Relaxed structures: OsS2Br12

In OsS2Br12, every Br atom was replaced by Cl or I. Each began in the structure of OsS2Br12, and the atoms and the lattice relaxed within its symmetry.

OsS2Br12 (C2/m), spin-polarized, relaxed in rVV10:
{"group": "C2/m", "cell": {"a": 14.082, "b": 11.319, "c": 6.254, "beta": 108.9}, "sites": [["Br", "4i", 0.1131, 0, 0.7656], ["Br", "4i", 0.1177, 0.5, 0.4206], ["Br", "8j", 0.1069, 0.1582, 0.2508], ["Br", "8j", 0.1342, 0.3405, 0.9499], ["Os", "2a", 0, 0, 0], ["S", "4i", 0.1961, 0.5, 0.7955]]}

OsS2Cl12 (C2/m), held on the lattice of OsS2Br12, spin-polarized, relaxed in rVV10:
{"group": "C2/m", "cell": {"a": 14.081, "b": 11.319, "c": 6.254, "beta": 108.9}, "sites": [["Cl", "4i", 0.0971, 0, 0.7578], ["Cl", "4i", 0.1355, 0.5, 0.5065], ["Cl", "8j", 0.1086, 0.1475, 0.219], ["Cl", "8j", 0.1543, 0.3565, 0.9694], ["Os", "2a", 0, 0, 0], ["S", "4i", 0.2178, 0.5, 0.8504]]}
